Relaxed structures: Hg3SSeBr2

The amount of Al in Hg3SSeBr2 was varied, by putting it in place of one Hg atom (site 4 of 4) in cells of 28 and 14 atoms. In each cell the atoms and the lattice relaxed.

Al substituting for Hg (site 4 of 4) in Hg3SSeBr2 (C2), 8.33% Al, relaxed in PBE (Quantum ESPRESSO):
28
Lattice="0 -10.2205 0 -6.863 0 -6.9647 6.3204 0 -6.4244" pbc="T T T"
Se -1.887 -10.103 -12.02
Hg -1.813 -7.556 -11.995
Br 1.096 -2.622 -11.667
S -5.173 -5.163 -8.624
Br -2.182 -2.464 -8.588
Hg 0.72 -2.58 -8.462
Br 4.526 -7.613 -8.215
S 1.182 -0.166 -8.212
Br -1.606 -8.096 -8.1
Se 1.04 -5.094 -8.121
Hg -3.283 -4.91 -7.123
Hg 3.264 -0.15 -6.922
Al -0.271 -9.413 -6.695
Hg -3.807 -0.15 -6.467
Hg 2.74 -4.91 -6.266
Br 1.064 -8.096 -5.289
Se -1.583 -5.094 -5.268
Br -5.068 -7.613 -5.174
S -1.724 -0.166 -5.177
Hg -1.262 -2.58 -4.927
S 4.631 -5.163 -4.765
Br 1.639 -2.464 -4.802
Hg -3.431 -5.788 -3.482
Hg 3.16 -0.406 -3.212
Br -1.639 -2.622 -1.723
Se 1.345 -10.103 -1.369
Hg 1.271 -7.556 -1.394
Hg 0 -4.227 0

Al substituting for Hg (site 4 of 4) in Hg3SSeBr2 (C2), 16.7% Al, relaxed in PBE (Quantum ESPRESSO):
14
Lattice="-6.6665 -5.0896 -0.328 -6.6665 5.0896 -0.328 -0.3086 5.0896 -7.6392" pbc="T T T"
Hg -3.683 4.996 -7.638
Hg -7.743 2.517 -6.685
S -8.498 4.975 -6.659
Br -5.734 7.378 -6.45
Se -1.826 5.129 -5.964
Br -5.043 2.732 -5.76
Hg -3.488 4.61 -3.984
Se -11.815 0.039 -2.331
Br -1.932 2.732 -2.207
Br -7.907 2.288 -1.846
Hg -5.899 -2.572 -1.61
S -5.144 -0.114 -1.636
Hg -9.959 -0.094 -0.657
Al -6.666 1.011 -0.328
